Relaxed structures: Sr2As

In Sr2As, a fraction x of the Sr atoms was replaced by Ca. Every composition used one cell of 12 atoms with 8 of these sites, and the atoms and the lattice relaxed.

Sr2As (started in I4/mmm), relaxed in BLYP (VASP):
{"group": "Fmmm", "cell": {"a": 7.01, "b": 7.011, "c": 17.082}, "sites": [["As", "8i", 0, 0, 0.3658], ["Sr", "8e", 0.25, 0.25, 0], ["Sr", "8i", 0, 0, 0.1812]]}

Sr2As (started in I4/mmm), relaxed in SCAN+rVV10 (VASP):
{"group": "Fmmm", "cell": {"a": 6.796, "b": 6.796, "c": 16.834}, "sites": [["As", "8i", 0, 0, 0.1338], ["Sr", "8e", 0.25, 0.25, 0], ["Sr", "8i", 0, 0, 0.3189]]}

Sr2As (I4/mmm), relaxed in HSE06 (our DFT code):
{"group": "I4/mmm", "cell": {"a": 4.872, "c": 16.83}, "sites": [["As", "4e", 0, 0, 0.3663], ["Sr", "4c", 0, 0.5, 0], ["Sr", "4e", 0, 0, 0.1812]]}

Sr2As (I4/mmm), relaxed in N12-SX (VASP):
{"group": "I4/mmm", "cell": {"a": 4.833, "c": 16.863}, "sites": [["As", "4e", 0, 0, 0.3663], ["Sr", "4c", 0, 0.5, 0], ["Sr", "4e", 0, 0, 0.1812]]}

Sr7CaAs4 (C2/m), relaxed in PBEsol (our DFT code):
{"group": "C2/m", "cell": {"a": 6.685, "b": 16.608, "c": 6.681, "beta": 90.17}, "sites": [["As", "8j", 0.2462, 0.3677, 0.2463], ["Ca", "2b", 0, 0.5, 0], ["Sr", "2a", 0, 0, 0], ["Sr", "2c", 0, 0, 0.5], ["Sr", "2d", 0, 0.5, 0.5], ["Sr", "8j", 0.2431, 0.3194, 0.7531]]}

Sr7CaAs4 (C2/m), relaxed in SCAN+rVV10 (VASP):
{"group": "C2/m", "cell": {"a": 6.758, "b": 16.721, "c": 6.754, "beta": 90.07}, "sites": [["As", "8j", 0.2465, 0.1329, 0.7463], ["Ca", "2c", 0, 0, 0.5], ["Sr", "2a", 0, 0, 0], ["Sr", "2b", 0, 0.5, 0], ["Sr", "2d", 0, 0.5, 0.5], ["Sr", "8j", 0.2429, 0.1802, 0.253]]}

Sr7CaAs4 (C2/m), relaxed in r2SCAN+D4 (our DFT code):
{"group": "C2/m", "cell": {"a": 6.768, "b": 16.728, "c": 6.762, "beta": 90.07}, "sites": [["As", "8j", 0.2465, 0.3671, 0.2466], ["Ca", "2b", 0, 0.5, 0], ["Sr", "2a", 0, 0, 0], ["Sr", "2c", 0, 0, 0.5], ["Sr", "2d", 0, 0.5, 0.5], ["Sr", "8j", 0.2422, 0.3199, 0.7534]]}

Sr7CaAs4 (C2/m), relaxed in HSE06 (our DFT code):
{"group": "C2/m", "cell": {"a": 6.853, "b": 16.722, "c": 6.845, "beta": 90.1}, "sites": [["As", "8j", 0.2466, 0.3671, 0.2529], ["Ca", "2d", 0, 0.5, 0.5], ["Sr", "2a", 0, 0, 0], ["Sr", "2b", 0, 0.5, 0], ["Sr", "2c", 0, 0, 0.5], ["Sr", "8j", 0.2395, 0.3198, 0.7462]]}

Sr3Ca5As4 (C2), relaxed in PBEsol (our DFT code):
{"group": "C2", "cell": {"a": 6.508, "b": 16.068, "c": 6.507, "beta": 90.5}, "sites": [["As", "2a", 0, 0.3634, 0], ["As", "2a", 0, 0.635, 0], ["As", "2b", 0, 0.1357, 0.5], ["As", "2b", 0, 0.8685, 0.5], ["Ca", "2a", 0, 0.1815, 0], ["Ca", "2a", 0, 0.8188, 0], ["Ca", "2b", 0, 0.3196, 0.5], ["Ca", "4c", 0.2483, 0.998, 0.7502], ["Sr", "2b", 0, 0.6815, 0.5], ["Sr", "4c", 0.2499, 0.9999, 0.2484]]}

Sr3Ca5As4 (C2), relaxed in BLYP (VASP):
{"group": "C2", "cell": {"a": 6.744, "b": 16.363, "c": 6.744, "beta": 90.34}, "sites": [["As", "2a", 0, 0.3623, 0], ["As", "2a", 0, 0.6364, 0], ["As", "2b", 0, 0.1371, 0.5], ["As", "2b", 0, 0.8683, 0.5], ["Ca", "2a", 0, 0.1816, 0], ["Ca", "2a", 0, 0.8191, 0], ["Ca", "2b", 0, 0.32, 0.5], ["Ca", "4c", 0.2474, 0.9968, 0.7486], ["Sr", "2b", 0, 0.6812, 0.5], ["Sr", "4c", 0.2495, 0.5002, 0.7528]]}

Sr3Ca5As4 (C2), relaxed in SCAN+rVV10 (VASP):
{"group": "C2", "cell": {"a": 6.576, "b": 16.168, "c": 6.578, "beta": 90.31}, "sites": [["As", "2a", 0, 0.3631, 0], ["As", "2a", 0, 0.6356, 0], ["As", "2b", 0, 0.1363, 0.5], ["As", "2b", 0, 0.868, 0.5], ["Ca", "2a", 0, 0.1814, 0], ["Ca", "2a", 0, 0.8193, 0], ["Ca", "2b", 0, 0.3198, 0.5], ["Ca", "4c", 0.2489, 0.9973, 0.7505], ["Sr", "2b", 0, 0.6811, 0.5], ["Sr", "4c", 0.2495, 0.0004, 0.2489]]}

Sr3Ca5As4 (C2), relaxed in r2SCAN+D4 (our DFT code):
{"group": "C2", "cell": {"a": 6.581, "b": 16.159, "c": 6.58, "beta": 90.31}, "sites": [["As", "2a", 0, 0.3629, 0], ["As", "2a", 0, 0.6356, 0], ["As", "2b", 0, 0.1363, 0.5], ["As", "2b", 0, 0.8681, 0.5], ["Ca", "2a", 0, 0.1813, 0], ["Ca", "2a", 0, 0.8192, 0], ["Ca", "2b", 0, 0.3201, 0.5], ["Ca", "4c", 0.2481, 0.9975, 0.7498], ["Sr", "2b", 0, 0.6811, 0.5], ["Sr", "4c", 0.2499, 0.5001, 0.7518]]}

Sr3Ca5As4 (C2), relaxed in HSE06 (our DFT code):
{"group": "C2", "cell": {"a": 6.677, "b": 16.147, "c": 6.677, "beta": 90.02}, "sites": [["As", "2a", 0, 0.3645, 0], ["As", "2a", 0, 0.6369, 0], ["As", "2b", 0, 0.1317, 0.5], ["As", "2b", 0, 0.8638, 0.5], ["Ca", "2a", 0, 0.1807, 0], ["Ca", "2a", 0, 0.8186, 0], ["Ca", "2b", 0, 0.6797, 0.5], ["Ca", "4c", 0.2481, 0.0029, 0.2511], ["Sr", "2b", 0, 0.3188, 0.5], ["Sr", "4c", 0.2495, 0.4997, 0.2482]]}

Sr3Ca5As4 (C2), relaxed in N12-SX (VASP):
{"group": "C2", "cell": {"a": 6.608, "b": 16.159, "c": 6.607, "beta": 90.24}, "sites": [["As", "2a", 0, 0.3628, 0], ["As", "2a", 0, 0.6356, 0], ["As", "2b", 0, 0.1364, 0.5], ["As", "2b", 0, 0.8682, 0.5], ["Ca", "2a", 0, 0.1812, 0], ["Ca", "2a", 0, 0.8193, 0], ["Ca", "2b", 0, 0.3202, 0.5], ["Ca", "4c", 0.2484, 0.9971, 0.7499], ["Sr", "2b", 0, 0.6814, 0.5], ["Sr", "4c", 0.25, 0.5003, 0.7515]]}

SrCa3As2 (Immm), relaxed in r2SCAN (our DFT code):
{"group": "Immm", "cell": {"a": 4.616, "b": 4.647, "c": 16.041}, "sites": [["As", "4i", 0, 0, 0.3638], ["Ca", "2d", 0, 0.5, 0], ["Ca", "4i", 0, 0, 0.1814], ["Sr", "2b", 0, 0.5, 0.5]]}

SrCa3As2 (Immm), relaxed in PBEsol (our DFT code):
{"group": "Immm", "cell": {"a": 4.541, "b": 4.586, "c": 15.927}, "sites": [["As", "4i", 0, 0, 0.3642], ["Ca", "2d", 0, 0.5, 0], ["Ca", "4i", 0, 0, 0.1816], ["Sr", "2b", 0, 0.5, 0.5]]}

SrCa3As2 (started in Immm), relaxed in SCAN+rVV10 (VASP):
{"group": "C2/m", "cell": {"a": 6.517, "b": 16.026, "c": 4.594, "beta": 134.8}, "sites": [["As", "4g", 0, 0.3637, 0], ["Ca", "2d", 0, 0.5, 0.5], ["Ca", "4g", 0, 0.1817, 0], ["Sr", "2c", 0, 0, 0.5]]}

SrCa3As2 (Immm), relaxed in r2SCAN+D4 (our DFT code):
{"group": "Immm", "cell": {"a": 4.597, "b": 4.628, "c": 16.014}, "sites": [["As", "4i", 0, 0, 0.3636], ["Ca", "2d", 0, 0.5, 0], ["Ca", "4i", 0, 0, 0.1813], ["Sr", "2b", 0, 0.5, 0.5]]}

SrCa3As2 (Immm), relaxed in HSE06 (our DFT code):
{"group": "Immm", "cell": {"a": 4.691, "b": 4.694, "c": 15.992}, "sites": [["As", "4i", 0, 0, 0.3639], ["Ca", "2d", 0, 0.5, 0], ["Ca", "4i", 0, 0, 0.1813], ["Sr", "2b", 0, 0.5, 0.5]]}

Ca2As (I4/mmm), relaxed in r2SCAN (our DFT code):
{"group": "I4/mmm", "cell": {"a": 4.553, "c": 15.787}, "sites": [["As", "4e", 0, 0, 0.3657], ["Ca", "4c", 0, 0.5, 0], ["Ca", "4e", 0, 0, 0.179]]}

Ca2As (started in I4/mmm), relaxed in SCAN+rVV10 (VASP):
{"group": "Fmmm", "cell": {"a": 6.418, "b": 6.419, "c": 15.763}, "sites": [["As", "8i", 0, 0, 0.3656], ["Ca", "8e", 0.25, 0.25, 0], ["Ca", "8i", 0, 0, 0.1787]]}

Ca2As (I4/mmm), relaxed in r2SCAN+D4 (our DFT code):
{"group": "I4/mmm", "cell": {"a": 4.537, "c": 15.756}, "sites": [["As", "4e", 0, 0, 0.3655], ["Ca", "4c", 0, 0.5, 0], ["Ca", "4e", 0, 0, 0.1789]]}

Ca2As (I4/mmm), relaxed in HSE06 (our DFT code):
{"group": "I4/mmm", "cell": {"a": 4.582, "c": 15.79}, "sites": [["As", "4e", 0, 0, 0.3657], ["Ca", "4c", 0, 0.5, 0], ["Ca", "4e", 0, 0, 0.1789]]}
